Relaxed structures: AcFI2

In a sheet of AcFI2, one I atom in 18 was replaced by Br or Te. All runs used one cell of 36 atoms, in which the atoms and the in-plane lattice relaxed.

A sheet of AcFI2, relaxed in r2SCAN:
36
Lattice="13.3559 0 0 -6.6779 11.5665 0 0 0 17.5914" pbc="T T F"
I 0 2.57 6.525
I 4.452 2.57 6.525
I 8.904 2.57 6.525
I -2.226 6.426 6.525
I 2.226 6.426 6.525
I 6.678 6.426 6.525
I -4.452 10.281 6.525
I 0 10.281 6.525
I 4.452 10.281 6.525
Ac 0 0 8.795
Ac 4.452 0 8.795
Ac 8.904 0 8.795
F 2.226 1.285 8.795
F 6.678 1.285 8.795
F 11.13 1.285 8.795
Ac -2.226 3.855 8.795
Ac 2.226 3.855 8.795
Ac 6.678 3.855 8.795
F 0 5.141 8.795
F 4.452 5.141 8.795
F 8.904 5.141 8.795
Ac -4.452 7.711 8.795
Ac 0 7.711 8.795
Ac 4.452 7.711 8.795
F -2.226 8.996 8.795
F 2.226 8.996 8.795
F 6.678 8.996 8.795
I 0 2.57 11.065
I 4.452 2.57 11.065
I 8.904 2.57 11.065
I -2.226 6.426 11.065
I 2.226 6.426 11.065
I 6.678 6.426 11.065
I -4.452 10.281 11.065
I 0 10.281 11.065
I 4.452 10.281 11.065

A sheet of AcFI2, relaxed in PBEsol:
36
Lattice="13.171 0 0 -6.5855 11.4064 0 0 0 17.5914" pbc="T T F"
I 0 2.535 6.549
I 4.39 2.535 6.549
I 8.781 2.535 6.549
I -2.195 6.337 6.549
I 2.195 6.337 6.549
I 6.586 6.337 6.549
I -4.39 10.139 6.549
I 0 10.139 6.549
I 4.39 10.139 6.549
Ac 0 0 8.795
Ac 4.39 0 8.795
Ac 8.781 0 8.795
F 2.195 1.267 8.795
F 6.586 1.267 8.795
F 10.976 1.267 8.795
Ac -2.195 3.802 8.795
Ac 2.195 3.802 8.795
Ac 6.586 3.802 8.795
F 0 5.069 8.795
F 4.39 5.069 8.795
F 8.781 5.069 8.795
Ac -4.39 7.604 8.795
Ac 0 7.604 8.795
Ac 4.39 7.604 8.795
F -2.195 8.872 8.795
F 2.195 8.872 8.795
F 6.586 8.872 8.795
I 0 2.535 11.041
I 4.39 2.535 11.041
I 8.781 2.535 11.041
I -2.195 6.337 11.041
I 2.195 6.337 11.041
I 6.586 6.337 11.041
I -4.39 10.139 11.041
I 0 10.139 11.041
I 4.39 10.139 11.041

Br substituting for I in a sheet of AcFI2, 1 in 18, relaxed in r2SCAN:
36
Lattice="13.3421 0 0 -6.6711 11.5546 0 0 0 17.5914" pbc="T T F"
I 4.428 2.568 6.512
I 8.915 2.568 6.512
I -2.214 6.402 6.512
I 2.214 6.402 6.512
I 6.671 6.419 6.504
I -4.457 10.288 6.512
I 0 10.271 6.509
I 4.458 10.288 6.512
Br 0 2.568 6.863
Ac 0 0.014 8.798
Ac 4.448 0 8.784
Ac 8.894 0 8.784
F 2.229 1.281 8.798
F 6.671 1.286 8.775
F 11.114 1.281 8.798
Ac -2.212 3.845 8.798
Ac 2.212 3.845 8.798
Ac 6.671 3.853 8.777
F 0 5.141 8.798
F 4.447 5.135 8.782
F 8.896 5.135 8.782
Ac 0 7.704 8.784
Ac 4.449 7.702 8.777
Ac 8.893 7.702 8.777
F -2.226 8.986 8.775
F 2.226 8.986 8.775
F 6.671 8.988 8.782
I 6.671 6.419 11.05
I 0 2.568 11.094
I 4.454 2.568 11.056
I 8.888 2.568 11.056
I -2.227 6.424 11.056
I 2.228 6.424 11.056
I -4.445 10.265 11.056
I 0 10.271 11.054
I 4.445 10.265 11.056

Br substituting for I in a sheet of AcFI2, 1 in 18, relaxed in PBEsol:
36
Lattice="13.1603 0 0 -6.5801 11.3972 0 0 0 17.5914" pbc="T T F"
I 4.373 2.533 6.538
I 8.788 2.533 6.538
I -2.186 6.319 6.538
I 2.187 6.319 6.538
I 6.58 6.332 6.531
I -4.394 10.143 6.538
I 0 10.131 6.535
I 4.394 10.143 6.538
Br 0 2.533 6.874
Ac 0 0.013 8.795
Ac 4.388 -0.001 8.785
Ac 8.773 -0.001 8.785
F 2.199 1.263 8.794
F 6.58 1.268 8.778
F 10.962 1.263 8.794
Ac -2.182 3.792 8.795
Ac 2.182 3.792 8.795
Ac 6.58 3.801 8.78
F 0 5.071 8.794
F 4.385 5.064 8.784
F 8.775 5.064 8.784
Ac 0 7.599 8.785
Ac 4.388 7.597 8.78
Ac 8.772 7.597 8.78
F -2.195 8.863 8.778
F 2.195 8.863 8.778
F 6.58 8.866 8.784
I 4.391 2.534 11.032
I 8.769 2.534 11.032
I -2.196 6.335 11.032
I 2.197 6.335 11.032
I 6.58 6.332 11.027
I -4.385 10.126 11.032
I 0 10.131 11.032
I 4.386 10.126 11.032
I 0 2.533 11.064

Te substituting for I in a sheet of AcFI2, 1 in 18, spin-polarized, relaxed in r2SCAN:
36
Lattice="13.3317 0 0 -6.6658 11.5456 0 0 0 17.5914" pbc="T T F"
Te 0 2.566 6.435
I 4.418 2.562 6.519
I 8.914 2.562 6.519
I -2.206 6.394 6.519
I 2.206 6.394 6.519
I 6.666 6.414 6.51
I -4.454 10.286 6.519
I 0 10.263 6.52
I 4.454 10.286 6.519
Ac 0 0.02 8.817
Ac 4.445 -0.001 8.796
Ac 8.887 -0.001 8.796
F 2.228 1.279 8.822
F 6.666 1.286 8.783
F 11.104 1.279 8.822
Ac -2.204 3.838 8.817
Ac 2.204 3.838 8.817
Ac 6.666 3.852 8.787
F 0 5.138 8.822
F 4.444 5.131 8.791
F 8.888 5.131 8.791
Ac 0 7.698 8.796
Ac 4.447 7.695 8.787
Ac 8.885 7.695 8.787
F -2.225 8.978 8.783
F 2.225 8.978 8.783
F 6.666 8.98 8.791
I 0 2.566 11.111
I 4.457 2.566 11.071
I 8.875 2.566 11.071
I -2.228 6.426 11.071
I 2.229 6.426 11.071
I 6.666 6.414 11.06
I -4.437 10.251 11.071
I 0 10.263 11.066
I 4.437 10.251 11.071

Te substituting for I in a sheet of AcFI2, 1 in 18, spin-polarized, relaxed in PBEsol:
36
Lattice="13.1436 0 0 -6.5718 11.3827 0 0 0 17.5914" pbc="T T F"
Te 0 2.529 6.486
I 4.345 2.524 6.541
I 8.799 2.524 6.541
I -2.167 6.295 6.541
I 2.167 6.295 6.541
I 6.572 6.324 6.523
I 0 10.118 6.542
I -4.394 10.153 6.541
I 4.395 10.153 6.541
Ac 0 0.023 8.824
Ac 4.383 -0.001 8.796
Ac 8.761 -0.001 8.796
F 2.2 1.259 8.836
F 6.572 1.269 8.776
F 10.944 1.259 8.836
Ac -2.171 3.783 8.824
Ac 2.171 3.783 8.824
Ac 6.572 3.798 8.778
F 0 5.07 8.836
F 4.381 5.059 8.785
F 8.763 5.059 8.785
Ac 0 7.59 8.796
Ac 4.384 7.587 8.778
Ac 8.759 7.587 8.778
F -2.194 8.851 8.776
F 2.194 8.851 8.776
F 6.572 8.853 8.785
I 4.402 2.532 11.046
I 8.741 2.532 11.046
I -2.203 6.341 11.046
I 2.204 6.341 11.046
I 6.572 6.324 11.028
I -4.373 10.098 11.046
I 0 10.118 11.043
I 4.373 10.098 11.046
I 0 2.529 11.099
